Relaxed structures: NbW3Se4Te4

In NbW3Se4Te4, one W atom in 9 (site 2 of 3) was replaced by Ga, Mo or Bi. All runs used one cell of 36 atoms, in which the atoms and the lattice relaxed.

NbW3Se4Te4 (P3m1), relaxed in r2SCAN+rVV10:
{"group": "P3m1", "cell": {"a": 3.457, "c": 27.12}, "sites": [["Nb", "1b", "1/3", "2/3", 0.3854], ["Se", "1b", "1/3", "2/3", 0.0575], ["Se", "1b", "1/3", "2/3", 0.6916], ["Se", "1c", "2/3", "1/3", 0.4453], ["Se", "1c", "2/3", "1/3", 0.8074], ["Te", "1b", "1/3", "2/3", 0.1844], ["Te", "1b", "1/3", "2/3", 0.5649], ["Te", "1c", "2/3", "1/3", 0.3141], ["Te", "1c", "2/3", "1/3", 0.9341], ["W", "1b", "1/3", "2/3", 0.866], ["W", "1c", "2/3", "1/3", 0.1164], ["W", "1c", "2/3", "1/3", 0.633]]}

NbW3Se4Te4 (P3m1), relaxed in rVV10:
{"group": "P3m1", "cell": {"a": 3.511, "c": 27.25}, "sites": [["Nb", "1c", "2/3", "1/3", 0.6148], ["Se", "1b", "1/3", "2/3", 0.1932], ["Se", "1b", "1/3", "2/3", 0.5542], ["Se", "1c", "2/3", "1/3", 0.3074], ["Se", "1c", "2/3", "1/3", 0.9436], ["Te", "1b", "1/3", "2/3", 0.0648], ["Te", "1b", "1/3", "2/3", 0.6868], ["Te", "1c", "2/3", "1/3", 0.4358], ["Te", "1c", "2/3", "1/3", 0.815], ["W", "1b", "1/3", "2/3", 0.3667], ["W", "1b", "1/3", "2/3", 0.8839], ["W", "1c", "2/3", "1/3", 0.1338]]}

Ga substituting for W (site 2 of 3) in NbW3Se4Te4 (P3m1), 1 in 9, relaxed in r2SCAN+rVV10:
{"group": "P31m", "cell": {"a": 6.035, "c": 27.141}, "sites": [["Ga", "1a", 0, 0, 0.1521], ["Nb", "1a", 0, 0, 0.6144], ["Nb", "2b", "1/3", "2/3", 0.6144], ["Se", "1a", 0, 0, 0.3089], ["Se", "1a", 0, 0, 0.9407], ["Se", "2b", "1/3", "2/3", 0.3092], ["Se", "2b", "1/3", "2/3", 0.941], ["Se", "3c", 0, 0.3333, 0.5549], ["Se", "3c", 0, 0.3605, 0.1931], ["Te", "1a", 0, 0, 0.435], ["Te", "1a", 0, 0, 0.8149], ["Te", "2b", "1/3", "2/3", 0.435], ["Te", "2b", "1/3", "2/3", 0.8148], ["Te", "3c", 0, 0.3333, 0.6852], ["Te", "3c", 0, 0.3338, 0.0645], ["W", "2b", "1/3", "2/3", 0.1312], ["W", "3c", 0, 0.3332, 0.3674], ["W", "3c", 0, 0.3338, 0.8825]]}

Ga substituting for W (site 2 of 3) in NbW3Se4Te4 (P3m1), 1 in 9, relaxed in rVV10:
{"group": "P31m", "cell": {"a": 6.138, "c": 27.235}, "sites": [["Ga", "1a", 0, 0, 0.1545], ["Nb", "1a", 0, 0, 0.6145], ["Nb", "2b", "1/3", "2/3", 0.6145], ["Se", "1a", 0, 0, 0.3077], ["Se", "1a", 0, 0, 0.9416], ["Se", "2b", "1/3", "2/3", 0.308], ["Se", "2b", "1/3", "2/3", 0.9419], ["Se", "3c", 0, 0.3333, 0.5543], ["Se", "3c", 0, 0.3665, 0.1941], ["Te", "1a", 0, 0, 0.4356], ["Te", "1a", 0, 0, 0.8141], ["Te", "2b", "1/3", "2/3", 0.4355], ["Te", "2b", "1/3", "2/3", 0.814], ["Te", "3c", 0, 0.3333, 0.6861], ["Te", "3c", 0, 0.3337, 0.0633], ["W", "2b", "1/3", "2/3", 0.1308], ["W", "3c", 0, 0.3331, 0.367], ["W", "3c", 0, 0.3339, 0.8826]]}

Mo substituting for W (site 2 of 3) in NbW3Se4Te4 (P3m1), 1 in 9, relaxed in r2SCAN+rVV10:
{"group": "P31m", "cell": {"a": 5.99, "c": 27.109}, "sites": [["Mo", "1a", 0, 0, 0.1339], ["Nb", "1a", 0, 0, 0.6146], ["Nb", "2b", "1/3", "2/3", 0.6146], ["Se", "1a", 0, 0, 0.3083], ["Se", "1a", 0, 0, 0.9426], ["Se", "2b", "1/3", "2/3", 0.3083], ["Se", "2b", "1/3", "2/3", 0.9426], ["Se", "3c", 0, 0.3333, 0.5547], ["Se", "3c", 0, 0.3344, 0.1926], ["Te", "1a", 0, 0, 0.435], ["Te", "1a", 0, 0, 0.8157], ["Te", "2b", "1/3", "2/3", 0.435], ["Te", "2b", "1/3", "2/3", 0.8157], ["Te", "3c", 0, 0.3331, 0.066], ["Te", "3c", 0, 0.3333, 0.6859], ["W", "2b", "1/3", "2/3", 0.1342], ["W", "3c", 0, 0.3333, 0.3669], ["W", "3c", 0, 0.3333, 0.8837]]}

Mo substituting for W (site 2 of 3) in NbW3Se4Te4 (P3m1), 1 in 9, relaxed in rVV10:
{"group": "P31m", "cell": {"a": 6.083, "c": 27.235}, "sites": [["Mo", "1a", 0, 0, 0.1337], ["Nb", "1a", 0, 0, 0.6148], ["Nb", "2b", "1/3", "2/3", 0.6148], ["Se", "1a", 0, 0, 0.3072], ["Se", "1a", 0, 0, 0.9436], ["Se", "2b", "1/3", "2/3", 0.3072], ["Se", "2b", "1/3", "2/3", 0.9436], ["Se", "3c", 0, 0.3333, 0.5542], ["Se", "3c", 0, 0.3342, 0.1932], ["Te", "1a", 0, 0, 0.4357], ["Te", "1a", 0, 0, 0.815], ["Te", "2b", "1/3", "2/3", 0.4357], ["Te", "2b", "1/3", "2/3", 0.815], ["Te", "3c", 0, 0.333, 0.065], ["Te", "3c", 0, 0.3333, 0.6868], ["W", "2b", "1/3", "2/3", 0.134], ["W", "3c", 0, 0.3333, 0.3666], ["W", "3c", 0, 0.3334, 0.8839]]}

Bi substituting for W (site 2 of 3) in NbW3Se4Te4 (P3m1), 1 in 9, relaxed in r2SCAN+rVV10:
{"group": "P31m", "cell": {"a": 6.109, "c": 26.999}, "sites": [["Bi", "1a", 0, 0, 0.1386], ["Nb", "1a", 0, 0, 0.6148], ["Nb", "2b", "1/3", "2/3", 0.6148], ["Se", "1a", 0, 0, 0.309], ["Se", "1a", 0, 0, 0.941], ["Se", "2b", "1/3", "2/3", 0.3097], ["Se", "2b", "1/3", "2/3", 0.9406], ["Se", "3c", 0, 0.3333, 0.5555], ["Se", "3c", 0, 0.3872, 0.1957], ["Te", "1a", 0, 0, 0.435], ["Te", "1a", 0, 0, 0.8152], ["Te", "2b", "1/3", "2/3", 0.4349], ["Te", "2b", "1/3", "2/3", 0.8152], ["Te", "3c", 0, 0.3333, 0.6854], ["Te", "3c", 0, 0.3674, 0.0629], ["W", "2b", "1/3", "2/3", 0.1336], ["W", "3c", 0, 0.3327, 0.3675], ["W", "3c", 0, 0.333, 0.8826]]}

Bi substituting for W (site 2 of 3) in NbW3Se4Te4 (P3m1), 1 in 9, relaxed in rVV10:
{"group": "P31m", "cell": {"a": 6.206, "c": 27.105}, "sites": [["Bi", "1a", 0, 0, 0.1386], ["Nb", "1a", 0, 0, 0.6148], ["Nb", "2b", "1/3", "2/3", 0.6149], ["Se", "1a", 0, 0, 0.308], ["Se", "1a", 0, 0, 0.942], ["Se", "2b", "1/3", "2/3", 0.309], ["Se", "2b", "1/3", "2/3", 0.9414], ["Se", "3c", 0, 0.3334, 0.555], ["Se", "3c", 0, 0.3891, 0.1966], ["Te", "1a", 0, 0, 0.4359], ["Te", "1a", 0, 0, 0.8142], ["Te", "2b", "1/3", "2/3", 0.4358], ["Te", "2b", "1/3", "2/3", 0.8143], ["Te", "3c", 0, 0.3333, 0.6863], ["Te", "3c", 0, 0.3669, 0.0616], ["W", "2b", "1/3", "2/3", 0.1334], ["W", "3c", 0, 0.3324, 0.3675], ["W", "3c", 0, 0.3329, 0.8826]]}
